Relaxed structures: Hf3Ti2In

In Hf3Ti2In, every Ti atom was replaced by V or Mn. Each began in the structure of Hf3Ti2In, and the atoms and the lattice relaxed within its symmetry.

Hf3Ti2In (Cmmm), relaxed in optPBE-vdW (VASP):
{"group": "Cmmm", "cell": {"a": 4.354, "b": 13.374, "c": 4.241}, "sites": [["Hf", "2a", 0, 0, 0], ["Hf", "4i", 0, 0.3307, 0], ["In", "2c", 0, 0.5, 0.5], ["Ti", "4j", 0, 0.1744, 0.5]]}

Hf3Ti2In (Cmmm), relaxed in LDA (GPAW):
{"group": "Cmmm", "cell": {"a": 4.228, "b": 12.994, "c": 4.152}, "sites": [["Hf", "2a", 0, 0, 0], ["Hf", "4i", 0, 0.3314, 0], ["In", "2c", 0, 0.5, 0.5], ["Ti", "4j", 0, 0.172, 0.5]]}

Hf3Ti2In (Cmmm), relaxed in r2SCAN+rVV10 (our DFT code):
{"group": "Cmmm", "cell": {"a": 4.331, "b": 13.261, "c": 4.207}, "sites": [["Hf", "2a", 0, 0, 0], ["Hf", "4i", 0, 0.3311, 0], ["In", "2c", 0, 0.5, 0.5], ["Ti", "4j", 0, 0.1737, 0.5]]}

Hf3Ti2In (Cmmm), relaxed in HISS (our DFT code):
{"group": "Cmmm", "cell": {"a": 4.342, "b": 13.908, "c": 4.093}, "sites": [["Hf", "2a", 0, 0, 0], ["Hf", "4i", 0, 0.3307, 0], ["In", "2c", 0, 0.5, 0.5], ["Ti", "4j", 0, 0.1807, 0.5]]}

Hf3Ti2In (Cmmm), relaxed in AM05 (SIESTA):
{"group": "Cmmm", "cell": {"a": 4.288, "b": 13.1, "c": 4.225}, "sites": [["Hf", "2a", 0, 0, 0], ["Hf", "4i", 0, 0.3308, 0], ["In", "2c", 0, 0.5, 0.5], ["Ti", "4j", 0, 0.1723, 0.5]]}

Hf3V2In (Cmmm), spin-polarized, relaxed in PBEsol (our DFT code):
{"group": "Cmmm", "cell": {"a": 4.699, "b": 13.598, "c": 3.492}, "sites": [["Hf", "2a", 0, 0, 0], ["Hf", "4i", 0, 0.3216, 0], ["In", "2c", 0, 0.5, 0.5], ["V", "4j", 0, 0.1651, 0.5]]}

Hf3V2In (Cmmm), spin-polarized, relaxed in r2SCAN+rVV10 (our DFT code):
{"group": "Cmmm", "cell": {"a": 4.809, "b": 14.253, "c": 3.404}, "sites": [["Hf", "2a", 0, 0, 0], ["Hf", "4i", 0, 0.3246, 0], ["In", "2c", 0, 0.5, 0.5], ["V", "4j", 0, 0.1646, 0.5]]}

Hf3V2In (Cmmm), spin-polarized, relaxed in HSE06 (our DFT code):
{"group": "Cmmm", "cell": {"a": 4.849, "b": 14.379, "c": 3.426}, "sites": [["Hf", "2a", 0, 0, 0], ["Hf", "4i", 0, 0.3246, 0], ["In", "2c", 0, 0.5, 0.5], ["V", "4j", 0, 0.1649, 0.5]]}

Hf3V2In (Cmmm), spin-polarized, relaxed in HISS (our DFT code):
{"group": "Cmmm", "cell": {"a": 4.848, "b": 14.393, "c": 3.433}, "sites": [["Hf", "2a", 0, 0, 0], ["Hf", "4i", 0, 0.3252, 0], ["In", "2c", 0, 0.5, 0.5], ["V", "4j", 0, 0.1649, 0.5]]}

Hf3Mn2In (Cmmm), relaxed in PBEsol (our DFT code):
{"group": "Cmmm", "cell": {"a": 4.718, "b": 13.382, "c": 3.254}, "sites": [["Hf", "2a", 0, 0, 0], ["Hf", "4i", 0, 0.3179, 0], ["In", "2c", 0, 0.5, 0.5], ["Mn", "4j", 0, 0.1641, 0.5]]}

Hf3Mn2In (Cmmm), relaxed in optPBE-vdW (VASP):
{"group": "Cmmm", "cell": {"a": 4.778, "b": 13.57, "c": 3.303}, "sites": [["Hf", "2a", 0, 0, 0], ["Hf", "4i", 0, 0.3175, 0], ["In", "2c", 0, 0.5, 0.5], ["Mn", "4j", 0, 0.164, 0.5]]}

Hf3Mn2In (Cmmm), relaxed in LDA (GPAW):
{"group": "Cmmm", "cell": {"a": 4.674, "b": 13.238, "c": 3.219}, "sites": [["Hf", "2a", 0, 0, 0], ["Hf", "4i", 0, 0.3179, 0], ["In", "2c", 0, 0.5, 0.5], ["Mn", "4j", 0, 0.1641, 0.5]]}

Hf3Mn2In (Cmmm), relaxed in r2SCAN+rVV10 (our DFT code) (doubtful: a missing or small moment may come from starting with too little spin, or none):
{"group": "Cmmm", "cell": {"a": 4.703, "b": 13.496, "c": 3.284}, "sites": [["Hf", "2a", 0, 0, 0], ["Hf", "4i", 0, 0.3185, 0], ["In", "2c", 0, 0.5, 0.5], ["Mn", "4j", 0, 0.1635, 0.5]]}

Hf3Mn2In (Cmmm), relaxed in HSE06 (our DFT code) (doubtful: a missing or small moment may come from starting with too little spin, or none):
{"group": "Cmmm", "cell": {"a": 4.705, "b": 13.714, "c": 3.305}, "sites": [["Hf", "2a", 0, 0, 0], ["Hf", "4i", 0, 0.3187, 0], ["In", "2c", 0, 0.5, 0.5], ["Mn", "4j", 0, 0.1631, 0.5]]}

Hf3Mn2In (Cmmm), relaxed in HISS (our DFT code) (doubtful: a missing or small moment may come from starting with too little spin, or none):
{"group": "Cmmm", "cell": {"a": 4.694, "b": 13.767, "c": 3.312}, "sites": [["Hf", "2a", 0, 0, 0], ["Hf", "4i", 0, 0.3193, 0], ["In", "2c", 0, 0.5, 0.5], ["Mn", "4j", 0, 0.163, 0.5]]}

Hf3Mn2In (Cmmm), relaxed in AM05 (SIESTA):
{"group": "Cmmm", "cell": {"a": 4.715, "b": 13.418, "c": 3.242}, "sites": [["Hf", "2a", 0, 0, 0], ["Hf", "4i", 0, 0.318, 0], ["In", "2c", 0, 0.5, 0.5], ["Mn", "4j", 0, 0.1643, 0.5]]}

Hf3Mn2In (Cmmm), held on the lattice of Hf3Ti2In, spin-polarized, relaxed in r2SCAN (our DFT code):
{"group": "Cmmm", "cell": {"a": 4.347, "b": 13.326, "c": 4.219}, "sites": [["Hf", "2a", 0, 0, 0], ["Hf", "4i", 0, 0.3285, 0], ["In", "2c", 0, 0.5, 0.5], ["Mn", "4j", 0, 0.1713, 0.5]]}

Hf3Mn2In (Cmmm), held on the lattice of Hf3Ti2In, spin-polarized, relaxed in PBEsol (our DFT code):
{"group": "Cmmm", "cell": {"a": 4.287, "b": 13.16, "c": 4.195}, "sites": [["Hf", "2a", 0, 0, 0], ["Hf", "4i", 0, 0.3278, 0], ["In", "2c", 0, 0.5, 0.5], ["Mn", "4j", 0, 0.1751, 0.5]]}

Hf3Mn2In (Cmmm), held on the lattice of Hf3Ti2In, spin-polarized, relaxed in r2SCAN+rVV10 (our DFT code):
{"group": "Cmmm", "cell": {"a": 4.331, "b": 13.262, "c": 4.207}, "sites": [["Hf", "2a", 0, 0, 0], ["Hf", "4i", 0, 0.3286, 0], ["In", "2c", 0, 0.5, 0.5], ["Mn", "4j", 0, 0.1711, 0.5]]}

Hf3Mn2In (Cmmm), held on the lattice of Hf3Ti2In, spin-polarized, relaxed in HSE06 (our DFT code):
{"group": "Cmmm", "cell": {"a": 4.349, "b": 13.655, "c": 4.162}, "sites": [["Hf", "2a", 0, 0, 0], ["Hf", "4i", 0, 0.3291, 0], ["In", "2c", 0, 0.5, 0.5], ["Mn", "4j", 0, 0.1695, 0.5]]}

Hf3Mn2In (Cmmm), held on the lattice of Hf3Ti2In, spin-polarized, relaxed in HISS (our DFT code):
{"group": "Cmmm", "cell": {"a": 4.342, "b": 13.909, "c": 4.092}, "sites": [["Hf", "2a", 0, 0, 0], ["Hf", "4i", 0, 0.329, 0], ["In", "2c", 0, 0.5, 0.5], ["Mn", "4j", 0, 0.1706, 0.5]]}
